Relaxed structures: BaSiO3

In BaSiO3, a fraction x of the Si atoms was replaced by Ge. Every composition used one cell of 15 atoms with 3 of these sites, and the atoms and the lattice relaxed.

BaSiO3 (R-3m), relaxed in r2SCAN (VASP):
{"group": "R-3m", "cell": {"a": 5.551, "c": 19.977}, "sites": [["Ba", "3a", 0, 0, 0], ["Ba", "6c", 0, 0, 0.2133], ["O", "9e", 0, 0.5, 0], ["O", "18h", 0.0505, 0.5252, 0.225], ["Si", "3b", 0, 0, 0.5], ["Si", "6c", 0, 0, 0.3804]]}

BaSiO3 (R-3m), relaxed in SCAN+rVV10 (VASP):
{"group": "R-3m", "cell": {"a": 5.531, "c": 19.918}, "sites": [["Ba", "3a", 0, 0, 0], ["Ba", "6c", 0, 0, 0.2132], ["O", "9e", 0, 0.5, 0], ["O", "18h", 0.0497, 0.5248, 0.225], ["Si", "3b", 0, 0, 0.5], ["Si", "6c", 0, 0, 0.3802]]}

Ba3Si2GeO9 (R-3m), unstable to distortion according to a learned potential, relaxed in PBEsol (VASP):
{"group": "R-3m", "cell": {"a": 5.529, "c": 20.437}, "sites": [["Ba", "3a", 0, 0, 0], ["Ba", "6c", 0, 0, 0.2155], ["Ge", "3b", 0, 0, 0.5], ["O", "9e", 0, 0.5, 0], ["O", "18h", 0.0389, 0.5194, 0.2287], ["Si", "6c", 0, 0, 0.3791]]}

Ba3Si2GeO9 (R-3m), unstable to distortion according to a learned potential, relaxed in SCAN+rVV10 (VASP):
{"group": "R-3m", "cell": {"a": 5.542, "c": 20.395}, "sites": [["Ba", "3a", 0, 0, 0], ["Ba", "6c", 0, 0, 0.215], ["Ge", "3b", 0, 0, 0.5], ["O", "9e", 0, 0.5, 0], ["O", "18h", 0.0414, 0.5207, 0.2287], ["Si", "6c", 0, 0, 0.3791]]}

Ba3Si2GeO9 (R-3m), unstable to distortion according to a learned potential, relaxed in HSE06 (VASP):
{"group": "R-3m", "cell": {"a": 5.549, "c": 20.411}, "sites": [["Ba", "3a", 0, 0, 0], ["Ba", "6c", 0, 0, 0.216], ["Ge", "3b", 0, 0, 0.5], ["O", "9e", 0, 0.5, 0], ["O", "18h", 0.0432, 0.5216, 0.2286], ["Si", "6c", 0, 0, 0.3795]]}

Ba3Si2GeO9 (R-3m), unstable to distortion according to a learned potential, relaxed in LDA (SIESTA):
{"group": "R-3m", "cell": {"a": 5.482, "c": 20.368}, "sites": [["Ba", "3a", 0, 0, 0], ["Ba", "6c", 0, 0, 0.2157], ["Ge", "3b", 0, 0, 0.5], ["O", "9e", 0, 0.5, 0], ["O", "18h", 0.0361, 0.5181, 0.2291], ["Si", "6c", 0, 0, 0.3787]]}

Ba3SiGe2O9 (R-3m), relaxed in PBEsol (VASP):
{"group": "R-3m", "cell": {"a": 5.633, "c": 20.659}, "sites": [["Ba", "3a", 0, 0, 0], ["Ba", "6c", 0, 0, 0.2129], ["Ge", "6c", 0, 0, 0.3809], ["O", "9e", 0, 0.5, 0], ["O", "18h", 0.0434, 0.5217, 0.2216], ["Si", "3b", 0, 0, 0.5]]}

Ba3SiGe2O9 (R-3m), relaxed in HSE06 (VASP):
{"group": "R-3m", "cell": {"a": 5.651, "c": 20.615}, "sites": [["Ba", "3a", 0, 0, 0], ["Ba", "6c", 0, 0, 0.2127], ["Ge", "6c", 0, 0, 0.3809], ["O", "9e", 0, 0.5, 0], ["O", "18h", 0.0476, 0.5238, 0.2217], ["Si", "3b", 0, 0, 0.5]]}

Ba3SiGe2O9 (R-3m), relaxed in LDA (SIESTA):
{"group": "R-3m", "cell": {"a": 5.586, "c": 20.619}, "sites": [["Ba", "3a", 0, 0, 0], ["Ba", "6c", 0, 0, 0.2138], ["Ge", "6c", 0, 0, 0.381], ["O", "9e", 0, 0.5, 0], ["O", "18h", 0.0407, 0.5204, 0.2212], ["Si", "3b", 0, 0, 0.5]]}

BaGeO3 (R-3m), relaxed in r2SCAN (VASP):
{"group": "R-3m", "cell": {"a": 5.684, "c": 21.05}, "sites": [["Ba", "3a", 0, 0, 0], ["Ba", "6c", 0, 0, 0.2145], ["Ge", "3b", 0, 0, 0.5], ["Ge", "6c", 0, 0, 0.3799], ["O", "9e", 0, 0.5, 0], ["O", "18h", 0.0378, 0.5189, 0.2252]]}

BaGeO3 (R-3m), relaxed in SCAN+rVV10 (VASP):
{"group": "R-3m", "cell": {"a": 5.66, "c": 20.975}, "sites": [["Ba", "3a", 0, 0, 0], ["Ba", "6c", 0, 0, 0.2144], ["Ge", "3b", 0, 0, 0.5], ["Ge", "6c", 0, 0, 0.3798], ["O", "9e", 0, 0.5, 0], ["O", "18h", 0.0365, 0.5182, 0.2252]]}

BaGeO3 (R-3m), relaxed in LDA (SIESTA):
{"group": "R-3m", "cell": {"a": 5.604, "c": 21.044}, "sites": [["Ba", "3a", 0, 0, 0], ["Ba", "6c", 0, 0, 0.2158], ["Ge", "3b", 0, 0, 0.5], ["Ge", "6c", 0, 0, 0.3801], ["O", "9e", 0, 0.5, 0], ["O", "18h", 0.0305, 0.5152, 0.2251]]}
